Relaxed structures: TiO

The amount of Pb in TiO was varied, by putting it in place of one Ti atom (6-fold site) in cells of 36, 18 and 12 atoms. In each cell the atoms and the lattice relaxed.

Pb substituting for Ti (6-fold site) in TiO (P-62m), 5.56% Pb, relaxed in PBEsol:
{"group": "R3", "cell": {"a": 8.656, "c": 17.565}, "sites": [["O", "9b", 0.1925, 0.7426, 0.8472], ["O", "9b", 0.1944, 0.7465, 0.6539], ["O", "9b", 0.1998, 0.1296, 0.6668], ["O", "9b", 0.2012, 0.7387, 0.0023], ["O", "9b", 0.2022, 0.1302, 0.4979], ["O", "9b", 0.2029, 0.7397, 0.4989], ["Pb", "3a", 0, 0, 0.0837], ["Ti", "3a", 0, 0, 0.2559], ["Ti", "3a", 0, 0, 0.4166], ["Ti", "3a", 0, 0, 0.582], ["Ti", "3a", 0, 0, 0.7496], ["Ti", "3a", 0, 0, 0.9121], ["Ti", "9b", 0.0008, 0.3335, 0.5017], ["Ti", "9b", 0.0034, 0.3346, 0.3316], ["Ti", "9b", 0.0044, 0.6683, 0.4166], ["Ti", "9b", 0.0077, 0.6669, 0.2498]]}

Pb substituting for Ti (6-fold site) in TiO (P-62m), 11.1% Pb, relaxed in PBEsol:
{"group": "R3", "cell": {"a": 8.665, "c": 9.168}, "sites": [["O", "9b", 0.1941, 0.7394, 0.968], ["O", "9b", 0.1992, 0.75, 0.3673], ["O", "9b", 0.202, 0.7424, 0.6649], ["Pb", "3a", 0, 0, 0.5029], ["Ti", "3a", 0, 0, 0.1537], ["Ti", "3a", 0, 0, 0.845], ["Ti", "9b", 0.005, 0.3351, 0.0005], ["Ti", "9b", 0.0057, 0.6696, 0.1654]]}

Pb substituting for Ti (6-fold site) in TiO (P-62m), 16.7% Pb, relaxed in PBEsol:
{"group": "P-6", "cell": {"a": 5.024, "c": 6.436}, "sites": [["O", "6l", 0.0184, 0.3895, 0.2912], ["Pb", "1e", "2/3", "1/3", 0], ["Ti", "1c", "1/3", "2/3", 0], ["Ti", "1d", "1/3", "2/3", 0.5], ["Ti", "1f", "2/3", "1/3", 0.5], ["Ti", "2g", 0, 0, 0.2914]]}
